Relaxed structures: BaCaS2

Films of BaCaS2 with (11-20) faces were cut to different thicknesses. Each has the bulk's composition, and bare surfaces. Indices refer to the conventional cell of the ordered crystal (P63/mmc). The in-plane lattice was held at the bulk's, and all atoms relaxed.

BaCaS2 (P63/mmc), relaxed in HSE06:
{"group": "P6_3/mmc", "cell": {"a": 4.216, "c": 14.264}, "sites": [["Ba", "2c", "1/3", "2/3", 0.25], ["Ca", "2a", 0, 0, 0], ["S", "4f", "1/3", "2/3", 0.6113]]}

BaCaS2 (P63/mmc), relaxed in r2SCAN+rVV10+SOC:
{"group": "P6_3/mmc", "cell": {"a": 4.195, "c": 14.248}, "sites": [["Ba", "2c", "1/3", "2/3", 0.25], ["Ca", "2a", 0, 0, 0], ["S", "4f", "1/3", "2/3", 0.6106]]}

The (11-20) surface of BaCaS2 (P63/mmc), 4.2 Å film, relaxed in HSE06:
16
Lattice="14.2638 0 0 0 7.3023 0 0 0 15.0814" pbc="T T F"
Ba 10.698 0.683 6.393
Ba 3.566 6.619 6.393
S 1.699 1.626 6.652
S 5.433 1.626 6.652
S 8.831 5.676 6.652
S 12.565 5.676 6.652
Ca 0 3.651 7.129
Ca 7.132 3.651 7.129
Ca 0 0 7.953
Ca 7.132 0 7.953
S 8.831 2.025 8.429
S 12.565 2.025 8.429
S 1.699 5.278 8.429
S 5.433 5.278 8.429
Ba 3.566 2.968 8.689
Ba 10.698 4.334 8.689

The (11-20) surface of BaCaS2 (P63/mmc), 4.2 Å film, relaxed in PBEsol:
16
Lattice="14.0968 0 0 0 7.2107 0 0 0 15.0814" pbc="T T F"
Ba 10.573 0.714 6.381
Ba 3.524 6.497 6.381
S 1.69 1.589 6.668
S 5.359 1.589 6.668
S 8.738 5.622 6.668
S 12.407 5.622 6.668
Ca 0 3.605 7.102
Ca 7.048 3.605 7.102
Ca 0 0 7.979
Ca 7.048 0 7.979
S 8.738 2.016 8.413
S 12.407 2.016 8.413
S 1.69 5.194 8.413
S 5.359 5.194 8.413
Ba 3.524 2.891 8.701
Ba 10.573 4.319 8.701

The (11-20) surface of BaCaS2 (P63/mmc), 4.2 Å film, relaxed in r2SCAN:
16
Lattice="14.3018 0 0 0 7.3048 0 0 0 15.0814" pbc="T T F"
Ba 10.726 0.701 6.378
Ba 3.575 6.604 6.378
S 1.699 1.622 6.646
S 5.452 1.622 6.646
S 8.85 5.683 6.646
S 12.603 5.683 6.646
Ca 0 3.652 7.126
Ca 7.151 3.652 7.126
Ca 0 0 7.956
Ca 7.151 0 7.956
S 8.85 2.031 8.436
S 12.603 2.031 8.436
S 1.699 5.274 8.436
S 5.452 5.274 8.436
Ba 3.575 2.951 8.704
Ba 10.726 4.354 8.704

The (11-20) surface of BaCaS2 (P63/mmc), 4.2 Å film, relaxed in r2SCAN+rVV10+SOC:
16
Lattice="14.2483 0 0 0 7.2655 0 0 0 15.0814" pbc="T T F"
Ba 10.686 0.724 6.372
Ba 3.562 6.542 6.372
S 1.694 1.605 6.636
S 5.43 1.605 6.636
S 8.819 5.66 6.636
S 12.554 5.66 6.636
Ca 0 3.633 7.118
Ca 7.124 3.633 7.118
Ca 0 0 7.963
Ca 7.124 0 7.963
S 8.819 2.028 8.446
S 12.554 2.028 8.446
S 1.694 5.238 8.446
S 5.43 5.238 8.446
Ba 3.562 2.909 8.709
Ba 10.686 4.356 8.709

The (11-20) surface of BaCaS2 (P63/mmc), 6.2 Å film, relaxed in HSE06:
24
Lattice="14.2638 0 0 0 7.3023 0 0 0 17.1629" pbc="T T F"
Ba 10.698 0.653 6.321
Ba 3.566 6.649 6.321
S 1.52 1.446 6.534
S 5.612 1.446 6.534
S 8.652 5.856 6.534
S 12.744 5.856 6.534
Ca 0 3.651 6.863
Ca 7.132 3.651 6.863
Ca 0 0 8.581
Ca 7.132 0 8.581
S 8.845 2.216 8.581
S 12.55 2.216 8.581
Ba 3.566 2.635 8.581
Ba 10.698 4.668 8.581
S 1.713 5.086 8.581
S 5.418 5.086 8.581
Ca 0 3.651 10.299
Ca 7.132 3.651 10.299
S 1.52 1.446 10.629
S 5.612 1.446 10.629
S 8.652 5.856 10.629
S 12.744 5.856 10.629
Ba 10.698 0.653 10.842
Ba 3.566 6.649 10.842

The (11-20) surface of BaCaS2 (P63/mmc), 6.2 Å film, relaxed in PBEsol:
24
Lattice="14.0968 0 0 0 7.2107 0 0 0 17.1629" pbc="T T F"
Ba 10.573 0.687 6.351
Ba 3.524 6.524 6.351
S 1.501 1.409 6.561
S 5.548 1.409 6.561
S 8.549 5.802 6.561
S 12.596 5.802 6.561
Ca 0 3.605 6.876
Ca 7.048 3.605 6.876
Ca 0 0 8.581
Ca 7.048 0 8.581
S 8.75 2.193 8.581
S 12.396 2.193 8.581
Ba 3.524 2.577 8.581
Ba 10.573 4.634 8.581
S 1.701 5.017 8.581
S 5.347 5.017 8.581
Ca 0 3.605 10.287
Ca 7.048 3.605 10.287
S 1.501 1.409 10.602
S 5.548 1.409 10.602
S 8.549 5.802 10.602
S 12.596 5.802 10.602
Ba 10.573 0.687 10.812
Ba 3.524 6.524 10.812

The (11-20) surface of BaCaS2 (P63/mmc), 6.2 Å film, relaxed in r2SCAN:
24
Lattice="14.3018 0 0 0 7.3048 0 0 0 17.1629" pbc="T T F"
Ba 10.726 0.673 6.311
Ba 3.575 6.632 6.311
S 1.518 1.44 6.533
S 5.633 1.44 6.533
S 8.669 5.865 6.533
S 12.784 5.865 6.533
Ca 0 3.652 6.862
Ca 7.151 3.652 6.862
Ca 0 0 8.581
Ca 7.151 0 8.581
S 8.863 2.221 8.581
S 12.59 2.221 8.581
Ba 3.575 2.624 8.581
Ba 10.726 4.68 8.581
S 1.712 5.084 8.581
S 5.439 5.084 8.581
Ca 0 3.652 10.301
Ca 7.151 3.652 10.301
S 1.518 1.44 10.63
S 5.633 1.44 10.63
S 8.669 5.865 10.63
S 12.784 5.865 10.63
Ba 10.726 0.673 10.852
Ba 3.575 6.632 10.852

The (11-20) surface of BaCaS2 (P63/mmc), 6.2 Å film, relaxed in r2SCAN+rVV10+SOC:
24
Lattice="14.2483 0 0 0 7.2655 0 0 0 17.1629" pbc="T T F"
Ba 10.686 0.697 6.317
Ba 3.562 6.569 6.317
S 1.511 1.423 6.536
S 5.613 1.423 6.536
S 8.635 5.843 6.536
S 12.737 5.843 6.536
Ca 0 3.633 6.861
Ca 7.124 3.633 6.861
Ca 0 0 8.581
Ca 7.124 0 8.581
S 8.834 2.213 8.581
S 12.538 2.213 8.581
Ba 3.562 2.592 8.581
Ba 10.686 4.673 8.581
S 1.71 5.052 8.581
S 5.414 5.052 8.581
Ca 0 3.633 10.302
Ca 7.124 3.633 10.302
S 1.511 1.423 10.627
S 5.613 1.423 10.627
S 8.635 5.843 10.627
S 12.737 5.843 10.627
Ba 10.686 0.697 10.846
Ba 3.562 6.569 10.846

The (11-20) surface of BaCaS2 (P63/mmc), 8.3 Å film, relaxed in HSE06:
32
Lattice="14.2638 0 0 0 7.3023 0 0 0 19.2443" pbc="T T F"
Ba 10.698 0.73 6.299
Ba 3.566 6.573 6.299
S 1.551 1.437 6.519
S 5.581 1.437 6.519
S 8.682 5.865 6.519
S 12.713 5.865 6.519
Ca 0 3.651 6.931
Ca 7.132 3.651 6.931
Ca 0 0 8.355
Ca 7.132 0 8.355
S 8.815 2.217 8.487
S 12.58 2.217 8.487
Ba 3.566 2.635 8.516
Ba 10.698 4.668 8.516
S 1.683 5.086 8.487
S 5.448 5.086 8.487
Ba 10.698 1.017 10.728
Ba 3.566 6.286 10.728
S 1.683 1.435 10.757
S 5.448 1.435 10.757
S 8.815 5.868 10.757
S 12.58 5.868 10.757
Ca 0 3.651 10.889
Ca 7.132 3.651 10.889
Ca 0 0 12.313
Ca 7.132 0 12.313
S 8.682 2.214 12.726
S 12.713 2.214 12.726
S 1.551 5.088 12.726
S 5.581 5.088 12.726
Ba 3.566 2.922 12.945
Ba 10.698 4.381 12.945

The (11-20) surface of BaCaS2 (P63/mmc), 8.3 Å film, relaxed in PBEsol:
32
Lattice="14.0968 0 0 0 7.2107 0 0 0 19.2443" pbc="T T F"
Ba 10.573 0.76 6.35
Ba 3.524 6.451 6.35
S 1.53 1.395 6.568
S 5.518 1.395 6.568
S 8.579 5.816 6.568
S 12.566 5.816 6.568
Ca 0 3.605 6.933
Ca 7.048 3.605 6.933
Ca 0 0 8.419
Ca 7.048 0 8.419
S 8.706 2.212 8.51
S 12.44 2.212 8.51
Ba 3.524 2.577 8.537
Ba 10.573 4.634 8.537
S 1.657 4.999 8.51
S 5.391 4.999 8.51
Ba 10.573 1.029 10.708
S 1.657 1.394 10.735
S 5.391 1.394 10.735
S 8.706 5.817 10.735
S 12.44 5.817 10.735
Ba 3.524 6.182 10.708
Ca 0 3.605 10.825
Ca 7.048 3.605 10.825
Ca 0 0 12.312
Ca 7.048 0 12.312
S 8.579 2.211 12.677
S 12.566 2.211 12.677
S 1.53 5 12.677
S 5.518 5 12.677
Ba 3.524 2.846 12.895
Ba 10.573 4.365 12.895

The (11-20) surface of BaCaS2 (P63/mmc), 8.3 Å film, relaxed in r2SCAN:
32
Lattice="14.3018 0 0 0 7.3048 0 0 0 19.2443" pbc="T T F"
Ba 10.726 0.748 6.293
Ba 3.575 6.557 6.293
S 1.547 1.427 6.52
S 5.604 1.427 6.52
S 8.698 5.877 6.52
S 12.755 5.877 6.52
Ca 0 3.652 6.922
Ca 7.151 3.652 6.922
Ca 0 0 8.375
Ca 7.151 0 8.375
S 8.827 2.23 8.497
S 12.626 2.23 8.497
Ba 3.575 2.623 8.516
Ba 10.726 4.681 8.516
S 1.676 5.075 8.497
S 5.475 5.075 8.497
Ba 10.726 1.029 10.728
S 1.676 1.422 10.748
S 5.475 1.422 10.748
S 8.827 5.882 10.748
S 12.626 5.882 10.748
Ba 3.575 6.276 10.728
Ca 0 3.652 10.869
Ca 7.151 3.652 10.869
Ca 0 0 12.322
Ca 7.151 0 12.322
S 8.698 2.225 12.725
S 12.755 2.225 12.725
S 1.547 5.08 12.725
S 5.604 5.08 12.725
Ba 3.575 2.905 12.951
Ba 10.726 4.4 12.951

The (11-20) surface of BaCaS2 (P63/mmc), 8.3 Å film, relaxed in r2SCAN+rVV10+SOC:
32
Lattice="14.2483 0 0 0 7.2655 0 0 0 19.2443" pbc="T T F"
Ba 10.686 0.769 6.312
Ba 3.562 6.496 6.312
S 1.538 1.408 6.529
S 5.586 1.408 6.529
S 8.662 5.858 6.529
S 12.71 5.858 6.529
Ca 0 3.633 6.916
Ca 7.124 3.633 6.916
Ca 0 0 8.405
Ca 7.124 0 8.405
S 8.789 2.232 8.513
S 12.583 2.232 8.513
Ba 3.562 2.592 8.52
Ba 10.686 4.673 8.52
S 1.665 5.033 8.513
S 5.459 5.033 8.513
Ba 10.686 1.041 10.725
S 1.665 1.401 10.731
S 5.459 1.401 10.731
S 8.789 5.865 10.731
S 12.583 5.865 10.731
Ba 3.562 6.225 10.725
Ca 0 3.633 10.84
Ca 7.124 3.633 10.84
Ca 0 0 12.328
Ca 7.124 0 12.328
S 8.662 2.225 12.716
S 12.71 2.225 12.716
S 1.538 5.04 12.716
S 5.586 5.04 12.716
Ba 3.562 2.864 12.933
Ba 10.686 4.402 12.933

The (11-20) surface of BaCaS2 (P63/mmc), 10.4 Å film, relaxed in HSE06:
40
Lattice="14.2638 0 0 0 7.3023 0 0 0 21.3258" pbc="T T F"
Ba 10.698 0.724 6.289
Ba 3.566 6.578 6.289
S 1.534 1.409 6.513
S 5.598 1.409 6.513
S 8.666 5.893 6.513
S 12.73 5.893 6.513
Ca 0 3.651 6.875
Ca 7.132 3.651 6.875
Ca 0 0 8.492
Ca 7.132 0 8.492
S 8.806 2.286 8.512
S 12.589 2.286 8.512
Ba 3.566 2.562 8.517
Ba 10.698 4.741 8.517
S 1.675 5.016 8.512
S 5.457 5.016 8.512
Ba 10.698 1.048 10.663
S 1.558 1.314 10.663
S 5.574 1.314 10.663
Ca 0 3.651 10.663
Ca 7.132 3.651 10.663
S 8.69 5.989 10.663
S 12.706 5.989 10.663
Ba 3.566 6.254 10.663
Ca 0 0 12.834
Ca 7.132 0 12.834
S 8.806 2.286 12.814
S 12.589 2.286 12.814
Ba 3.566 2.562 12.809
Ba 10.698 4.741 12.809
S 1.675 5.016 12.814
S 5.457 5.016 12.814
Ca 0 3.651 14.451
Ca 7.132 3.651 14.451
S 1.534 1.409 14.813
S 5.598 1.409 14.813
S 8.666 5.893 14.813
S 12.73 5.893 14.813
Ba 10.698 0.724 15.037
Ba 3.566 6.578 15.037

The (11-20) surface of BaCaS2 (P63/mmc), 10.4 Å film, relaxed in PBEsol:
40
Lattice="14.0968 0 0 0 7.2107 0 0 0 21.3258" pbc="T T F"
Ba 10.573 0.756 6.353
Ba 3.524 6.455 6.353
S 1.518 1.376 6.569
S 5.53 1.376 6.569
S 8.566 5.834 6.569
S 12.579 5.834 6.569
Ca 0 3.605 6.901
Ca 7.048 3.605 6.901
Ca 0 0 8.527
Ca 7.048 0 8.527
S 8.702 2.265 8.54
S 12.443 2.265 8.54
S 1.654 4.945 8.54
S 5.394 4.945 8.54
Ba 3.524 2.513 8.554
Ba 10.573 4.698 8.554
Ba 10.573 1.047 10.663
S 1.533 1.284 10.663
S 5.515 1.284 10.663
Ca 0 3.605 10.663
Ca 7.048 3.605 10.663
S 8.582 5.927 10.663
S 12.563 5.927 10.663
Ba 3.524 6.164 10.663
Ca 0 0 12.799
Ca 7.048 0 12.799
S 8.702 2.265 12.785
S 12.443 2.265 12.785
Ba 3.524 2.513 12.772
Ba 10.573 4.698 12.772
S 1.654 4.945 12.785
S 5.394 4.945 12.785
Ca 0 3.605 14.425
Ca 7.048 3.605 14.425
S 1.518 1.376 14.757
S 5.53 1.376 14.757
S 8.566 5.834 14.757
S 12.579 5.834 14.757
Ba 10.573 0.756 14.973
Ba 3.524 6.455 14.973

The (11-20) surface of BaCaS2 (P63/mmc), 10.4 Å film, relaxed in r2SCAN:
40
Lattice="14.3018 0 0 0 7.3048 0 0 0 21.3258" pbc="T T F"
Ba 10.726 0.743 6.279
Ba 3.575 6.562 6.279
S 1.533 1.404 6.512
S 5.618 1.404 6.512
S 8.684 5.9 6.512
S 12.769 5.9 6.512
Ca 0 3.652 6.868
Ca 7.151 3.652 6.868
Ca 0 0 8.494
Ca 7.151 0 8.494
S 8.82 2.292 8.515
S 12.632 2.292 8.515
Ba 3.575 2.554 8.519
Ba 10.726 4.75 8.519
S 1.669 5.012 8.515
S 5.482 5.012 8.515
Ba 10.726 1.055 10.663
S 1.552 1.308 10.663
S 5.598 1.308 10.663
Ca 0 3.652 10.663
Ca 7.151 3.652 10.663
S 8.703 5.997 10.663
S 12.749 5.997 10.663
Ba 3.575 6.25 10.663
Ca 0 0 12.832
Ca 7.151 0 12.832
S 8.82 2.292 12.811
S 12.632 2.292 12.811
Ba 3.575 2.554 12.807
Ba 10.726 4.75 12.807
S 1.669 5.012 12.811
S 5.482 5.012 12.811
Ca 0 3.652 14.457
Ca 7.151 3.652 14.457
S 1.533 1.404 14.814
S 5.618 1.404 14.814
S 8.684 5.9 14.814
S 12.769 5.9 14.814
Ba 10.726 0.743 15.046
Ba 3.575 6.562 15.046

The (11-20) surface of BaCaS2 (P63/mmc), 10.4 Å film, relaxed in r2SCAN+rVV10+SOC:
40
Lattice="14.2483 0 0 0 7.2655 0 0 0 21.3258" pbc="T T F"
Ba 10.686 0.765 6.3
Ba 3.562 6.501 6.3
S 1.528 1.389 6.525
S 5.596 1.389 6.525
S 8.652 5.877 6.525
S 12.721 5.877 6.525
Ca 0 3.633 6.871
Ca 7.124 3.633 6.871
Ca 0 0 8.507
Ca 7.124 0 8.507
S 8.787 2.286 8.528
S 12.585 2.286 8.528
Ba 3.562 2.528 8.533
Ba 10.686 4.737 8.533
S 1.663 4.979 8.528
S 5.461 4.979 8.528
Ba 10.686 1.057 10.663
S 1.544 1.293 10.663
S 5.58 1.293 10.663
Ca 0 3.633 10.663
Ca 7.124 3.633 10.663
S 8.668 5.972 10.663
S 12.704 5.972 10.663
Ba 3.562 6.209 10.663
Ca 0 0 12.819
Ca 7.124 0 12.819
S 8.787 2.286 12.798
S 12.585 2.286 12.798
Ba 3.562 2.528 12.793
Ba 10.686 4.737 12.793
S 1.663 4.979 12.798
S 5.461 4.979 12.798
Ca 0 3.633 14.455
Ca 7.124 3.633 14.455
S 1.528 1.389 14.801
S 5.596 1.389 14.801
S 8.652 5.877 14.801
S 12.721 5.877 14.801
Ba 10.686 0.765 15.026
Ba 3.562 6.501 15.026
